NbWMoC3 (Cm)

The starting structure is that of WC (P-6m2), with 1/3 of the W replaced by Mo and 1/3 of the W replaced by Nb in one ordered arrangement.

Method
Structure relaxed by r2SCAN in a DFT program. Relaxed separately: PBEsol.

Computing times, on virtual CPUs of a shared AMD EPYC server
Method | k-points | One run
r2SCAN | 14×14×7 | 3.1 min on 1 CPU
PBEsol | 14×14×7 | 1.8 min on 1 CPU
r2SCAN+SOC | 14×14×7 | 3.5 min on 2 CPUs
HSE06 | 11×11×6 | 2 min on 4 CPUs
HSEsol | 11×11×6 | 1.9 min on 4 CPUs
One run is the wall time to compute the 6-atom cell from scratch, at fixed geometry with those k-points, plus any analysis of its bands, orbitals and charges, which differs between methods.

The formation energy's elemental references include diamond-cubic C. The plasma energy is the unscreened one, from the bands' slopes on the Fermi surface, which was sampled on a fine grid of its own, and not on the k-mesh. It is not the plasmon's energy, which is shifted by transitions between bands. Among metals that have been measured, Drude fits to optical data mostly come within 10% of such values for simple and noble metals. They are up to about 40% lower for transition metals and their compounds, and lower still for strongly correlated ones. The mean over directions is a root mean square. Spin-orbit coupling can matter with W: in tests on metals with 5d elements, it lowered the plasma energy by 5% typically and 17% at most. The resistivity is only the part that phonons cause in a perfect, ordered crystal, by the Boltzmann equation with harmonic phonons and no thermal expansion. In tests, half of 74 compounds measured 1.1 to 2 times r2SCAN's value, or 1.2 to 2.1 times PBEsol's, in part from their defects. A quarter measured more, carbides often several times as much, and a few about a third less than was computed. Spin-orbit coupling is left out, and can matter with W: in tests with Ta, W, Re, Ir and Pt, leaving it out put the resistivity 4 to 36% low. The mean over directions is the inverse of the mean conductivity, and is near a polycrystal's value.

Structure
Monoclinic, Cm (No. 8), with a = 7.650 Å, b = 2.949 Å, c = 5.872 Å, β = 102.9°
C 2a (0.723, 0, 0.059), 2a (0.392, 0, 0.730), 2a (0.051, 0, 0.379)
Nb 2a (0.667, 0, 0.666)
Mo 2a (0.335, 0, 0.330)
W 2a (0.999, 0, 0.003)

Properties
Formation energy (eV/atom): r2SCAN gives −0.223, PBEsol gives −0.219
Volume per atom (Å³): r2SCAN gives 10.76, PBEsol gives 10.57
Resistivity from phonons at 300 K (mean over directions), in μΩ cm: r2SCAN gives 28.9, PBEsol gives 23.7
Drude plasma energy (mean over directions), in eV: r2SCAN gives 4.17, PBEsol gives 4.26

It has no band gap in r2SCAN, and the states at the Fermi level are mainly Nb d, Mo d and W d. It has none in HSE06 or HSEsol either.

Stability
At 0 K, r2SCAN finds no imaginary vibration in a supercell of 300 atoms.